Pt3V4O13 (R3m)

The starting structure is that of Pb3Nb4O13 (R3m), with Nb replaced by V, and Pb replaced by Pt.

VASP relaxed the atoms and the lattice in PBE+U, with PBE PAW potentials (O, V_pv, Pt), a 520 eV cutoff, Gaussian smearing of 0.05 eV, U = 3.25 eV on V d and 4×4×4 k-points along the computed cell's own vectors. r2SCAN was run once at that geometry, with no U, from the same starting spins. The spins are collinear and spin–orbit coupling is left out, so no moment has an orbital part. An atom's moment is the part within a sphere round it, so the atoms' moments needn't add up to the cell's. In a test, such moments on V to Ni lay typically 0.2 to 0.4 μB from measured ordered moments.

Computing times, on virtual CPUs of a shared Intel Xeon server
Method | k-points | Work | Runs | Total CPU time
PBE+U (VASP) | 4×4×4 | 1 cell of 20 atoms, relaxed | 7 | 5.1 h
r2SCAN (VASP) | 4×4×4 | 1 cell of 20 atoms, fixed geometry | 1 | 85 min
A total includes any relaxation, mostly from another method's geometry, and further runs for band edges, spin states, other properties or references, whose cells and meshes can differ.

In a metal, r2SCAN tends to overstate moments. The PBE+U formation energy is against the pure elements, each relaxed by the same method but with no U on V. It includes the fitted corrections of Wang et al. (2021) that the Materials Project uses: −0.687 eV for each O and −1.700 eV for each V. In a test on known compounds, such values lay typically 0.05 eV per atom from measured enthalpies, and over 0.18 in one case of ten. It doesn't show whether the crystal is stable against other compounds.

Net spin moment of the 20-atom cell: PBE+U gives 0.00 μB, r2SCAN gives 0.66 μB
Formation energy: PBE+U gives −1.522 eV/atom
Volume: PBE+U gives 13.97 Å³ per atom

In PBE+U the state given has antiparallel spins that cancel, and no gap or one of under 0.1 eV. Its spins started with sizes of 3 μB on V. The crystal was relaxed from a start with parallel spins. No other order was tried, so the true one is left open. The relaxation kept the symmetry of the atoms and their starting spins. Any distortions of under 0.02 Å were then averaged out. r2SCAN reached another spin state than PBE+U did.

The crystal is trigonal (R3m). Its 20-atom cell in JSON:
{"lattice_angstrom": [[3.5365, 2.0418, 6.4484], [-3.5365, 2.0418, 6.4484], [0.0, -4.0836, 6.4484]], "species": ["O", "O", "O", "O", "O", "O", "O", "O", "O", "O", "O", "O", "O", "V", "V", "V", "V", "Pt", "Pt", "Pt"], "fractional": [[0.1697, 0.5957, 0.5957], [0.5662, 0.2077, 0.2077], [0.5957, 0.1697, 0.5957], [0.2077, 0.5662, 0.2077], [0.2077, 0.2077, 0.5662], [0.5957, 0.5957, 0.1697], [0.8327, 0.4449, 0.4449], [0.425, 0.8247, 0.8247], [0.4449, 0.8327, 0.4449], [0.8247, 0.425, 0.8247], [0.8247, 0.8247, 0.425], [0.4449, 0.4449, 0.8327], [0.8716, 0.8716, 0.8716], [0.5075, 0.5075, 0.5075], [0.9956, 0.4883, 0.4883], [0.4883, 0.9956, 0.4883], [0.4883, 0.4883, 0.9956], [0.5428, 0.9207, 0.9207], [0.9207, 0.5428, 0.9207], [0.9207, 0.9207, 0.5428]]}

Spin moments in μB, in the same order of atoms:
PBE+U: −0.03 −0.01 −0.03 −0.01 −0.01 −0.03 −0.04 −0.04 −0.04 −0.04 −0.04 −0.04 −0.24 1.79 0.06 0.06 0.06 −0.42 −0.42 −0.42
r2SCAN: −0.04 0.00 −0.04 0.00 0.00 −0.04 −0.04 −0.01 −0.04 −0.01 −0.01 −0.04 0.08 1.53 0.09 0.09 0.09 −0.32 −0.32 −0.32